Crystal record: GdIr4Ge12 (Im-3)

The starting structure is that of NdPt4Ge12 (Im-3), with Nd replaced by Gd, and Pt replaced by Ir.

VASP relaxed the atoms and the lattice in PBE+U, with PBE PAW potentials (Ge_d, Gd, Ir), a 520 eV cutoff, Gaussian smearing of 0.1 eV, U = 6 eV on Gd f and 4×4×4 k-points along the computed cell's own vectors. The spins are collinear and spin–orbit coupling is left out, so no moment has an orbital part. An atom's moment is the part within a sphere round it, so the atoms' moments needn't add up to the cell's.

Computing times, on virtual CPUs of a shared Intel Xeon server
Method | k-points | Work | Runs | Total CPU time
PBE+U (VASP) | 4×4×4 | 1 cell of 17 atoms, relaxed | 3 | 73 min
A total includes any relaxation, mostly from another method's geometry, and further runs for band edges, spin states, other properties or references, whose cells and meshes can differ.

The PBE+U formation energy is against the pure elements, each relaxed by the same method, and has no fitted corrections. In a test on known compounds, such values lay typically 0.05 eV per atom from measured enthalpies, and over 0.18 in one case of ten. It doesn't show whether the crystal is stable against other compounds.

Net spin moment of the 17-atom cell: PBE+U gives 6.99 μB
Formation energy: PBE+U gives −0.204 eV/atom
Volume: PBE+U gives 19.28 Å³ per atom

In PBE+U the state given has parallel spins, and no gap or one of under 0.1 eV. Its spins started with sizes of 7 μB on Gd. The crystal was relaxed from a start with parallel spins. No other order was tried, so the true one is left open. The relaxation kept the symmetry of the atoms and their starting spins. Any distortions of under 0.02 Å were then averaged out.

The crystal is cubic, Im-3 (No. 204), with a = 8.687 Å. These and the sites are of the conventional cell, and the computed one has 17 atoms.

Element | Site | Position | Spin moment in PBE+U (μB)
Ge | 24g | 0, 0.3480, 0.1530 | −0.01
Gd | 2a | 0, 0, 0 | 6.91
Ir | 8c | 1/4, 1/4, 1/4 | −0.02